Relaxed structures: C18H14O2S2

In C18H14O2S2, every S atom was replaced by Se or Te. Each began in the structure of C18H14O2S2, and the atoms and the lattice relaxed within its symmetry.

C18H14O2Se2 (P-1), relaxed in rVV10:
{"group": "P-1", "cell": {"a": 3.867, "b": 10.104, "c": 10.728, "alpha": 113.68, "beta": 92.93, "gamma": 91.97}, "sites": [["C", "2i", 0.0218, 0.4245, 0.4734], ["C", "2i", 0.05, 0.8242, 0.7065], ["C", "2i", 0.0845, 0.9073, 0.2489], ["C", "2i", 0.0924, 0.0736, 0.8589], ["C", "2i", 0.0954, 0.6729, 0.6551], ["C", "2i", 0.1642, 0.9302, 0.8347], ["C", "2i", 0.1939, 0.6434, 0.1591], ["C", "2i", 0.2081, 0.7808, 0.2593], ["C", "2i", 0.344, 0.5308, 0.1908], ["H", "2i", 0.0783, 0.6184, 0.0568], ["H", "2i", 0.1622, 0.3843, 0.5412], ["H", "2i", 0.171, 0.1658, 0.9543], ["H", "2i", 0.2357, 0.6361, 0.7256], ["H", "2i", 0.3034, 0.9003, 0.9096], ["H", "2i", 0.3329, 0.7958, 0.3585], ["H", "2i", 0.4522, 0.5681, 0.2991], ["O", "2i", 0.361, 0.4022, 0.1115], ["Se", "2i", 0.1709, 0.0887, 0.4011]]}

C18H14O2Te2 (P-1), relaxed in rVV10:
{"group": "P-1", "cell": {"a": 4.029, "b": 10.471, "c": 10.693, "alpha": 67.49, "beta": 85.2, "gamma": 89.84}, "sites": [["C", "2i", 0.0182, 0.7696, 0.4912], ["C", "2i", 0.0202, 0.1448, 0.765], ["C", "2i", 0.0483, 0.8213, 0.1202], ["C", "2i", 0.078, 0.7652, 0.3598], ["C", "2i", 0.1945, 0.1461, 0.4715], ["C", "2i", 0.211, 0.6991, 0.1342], ["C", "2i", 0.245, 0.1655, 0.33], ["C", "2i", 0.299, 0.6479, 0.0311], ["C", "2i", 0.4581, 0.5261, 0.0511], ["H", "2i", 0.0277, 0.1126, 0.9791], ["H", "2i", 0.0877, 0.2458, 0.261], ["H", "2i", 0.1456, 0.6936, 0.5728], ["H", "2i", 0.1486, 0.0505, 0.7723], ["H", "2i", 0.2394, 0.7129, 0.9282], ["H", "2i", 0.3366, 0.0683, 0.5452], ["H", "2i", 0.472, 0.5367, 0.8468], ["O", "2i", 0.4483, 0.1037, 0.2814], ["Te", "2i", 0.3033, 0.5924, 0.3378]]}

C18H14O2Se2 (P-1), held on the lattice of C18H14O2S2, relaxed in r2SCAN+D3(BJ):
{"group": "P-1", "cell": {"a": 3.802, "b": 9.813, "c": 10.654, "alpha": 112.56, "beta": 91.73, "gamma": 93.07}, "sites": [["C", "2i", 0.0235, 0.4236, 0.473], ["C", "2i", 0.039, 0.8248, 0.7074], ["C", "2i", 0.0862, 0.0759, 0.8577], ["C", "2i", 0.0869, 0.6716, 0.6553], ["C", "2i", 0.0883, 0.904, 0.2497], ["C", "2i", 0.1548, 0.9301, 0.8343], ["C", "2i", 0.1965, 0.6373, 0.1588], ["C", "2i", 0.2096, 0.7744, 0.2595], ["C", "2i", 0.349, 0.5216, 0.1881], ["H", "2i", 0.0853, 0.6156, 0.0577], ["H", "2i", 0.1592, 0.3805, 0.5398], ["H", "2i", 0.1664, 0.169, 0.9512], ["H", "2i", 0.2238, 0.6322, 0.7245], ["H", "2i", 0.2947, 0.8978, 0.9074], ["H", "2i", 0.3322, 0.7869, 0.3573], ["H", "2i", 0.4522, 0.5567, 0.2955], ["O", "2i", 0.3733, 0.3938, 0.1082], ["Se", "2i", 0.1768, 0.0853, 0.3977]]}

C18H14O2Se2 (P-1), held on the lattice of C18H14O2S2, relaxed in rVV10:
{"group": "P-1", "cell": {"a": 3.816, "b": 9.898, "c": 10.594, "alpha": 112.83, "beta": 92.28, "gamma": 93.01}, "sites": [["C", "2i", 0.0221, 0.4237, 0.4725], ["C", "2i", 0.0467, 0.8255, 0.7094], ["C", "2i", 0.0858, 0.9032, 0.248], ["C", "2i", 0.0916, 0.0776, 0.861], ["C", "2i", 0.0934, 0.6726, 0.6574], ["C", "2i", 0.1628, 0.9324, 0.8378], ["C", "2i", 0.2018, 0.6374, 0.1574], ["C", "2i", 0.21, 0.7752, 0.259], ["C", "2i", 0.3541, 0.5233, 0.1889], ["H", "2i", 0.0927, 0.6145, 0.054], ["H", "2i", 0.1613, 0.3811, 0.5401], ["H", "2i", 0.1724, 0.1712, 0.9562], ["H", "2i", 0.2335, 0.6345, 0.7281], ["H", "2i", 0.304, 0.9017, 0.9129], ["H", "2i", 0.3309, 0.7891, 0.3593], ["H", "2i", 0.4567, 0.5595, 0.2983], ["O", "2i", 0.3791, 0.3943, 0.1084], ["Se", "2i", 0.1741, 0.0865, 0.3999]]}
